Orthorhombic ZrTi2VSi4 from first principles

The starting structure is that of TiSi (Pmm2), with 1/4 of the Ti replaced by Zr and 1/4 of the Ti replaced by V in one ordered arrangement.

How was it computed?
We optimised the atoms and lattice with plane-wave PBEsol in Quantum ESPRESSO, keeping the symmetry. For comparison we relaxed it with the machine-learned potential PET-MAD-S 1.6 and r2SCAN (our DFT code).

Computing times, on virtual CPUs of a shared Intel Xeon (Granite Rapids) server
Method | k-points | One run
PBEsol (Quantum ESPRESSO) | 10×5×8 | 93 s on 8 CPUs
r2SCAN (our DFT code) | 10×5×8 | not given
PET-MAD-S 1.6 | n/a | under 1 s on 1 CPU
One run is the wall time to compute the 8-atom cell from scratch, at fixed geometry with those k-points, plus any analysis of its bands, orbitals and charges, which differs between methods.

A machine-learned potential finds that this structure, once disturbed, distorts and gains at least 208 meV per atom. The density of states is a broadened average over interpolated bands, and can be 20% or more from the value at the Fermi level itself.

What does the calculation predict?
Formation energy (eV/atom): PBEsol gives −0.530, PET-MAD-S 1.6 gives −0.461, r2SCAN gives −0.464
Volume per atom (Å³): PBEsol gives 14.99, PET-MAD-S 1.6 gives 15.34, r2SCAN gives 15.38
Density of states at E_F (states/eV per atom): PBEsol gives 0.56, r2SCAN gives 0.50
Highest phonon at Γ (cm⁻¹): PET-MAD-S 1.6 gives 413

It has no band gap in PBEsol, and the states at the Fermi level are mainly Ti d and V d.

What is known of its stability?
At 0 K, PBEsol in our DFT code finds it unstable against strain, though PBE in our DFT code finds no imaginary vibration at the zone centre.

Where are the atoms?
{"space_group": "Pmm2 (No. 25)", "abc_angstrom": [3.582, 7.341, 4.56], "angles": [90, 90, 90], "sites": [["Si", "2g", 0, 0.237, 0.6154], ["Si", "2h", 0.5, 0.2536, 0.007], ["Ti", "1c", 0.5, 0, 0.5905], ["Ti", "1a", 0, 0, 0.1072], ["V", "1b", 0, 0.5, 0.9855], ["Zr", "1d", 0.5, 0.5, 0.4781]]}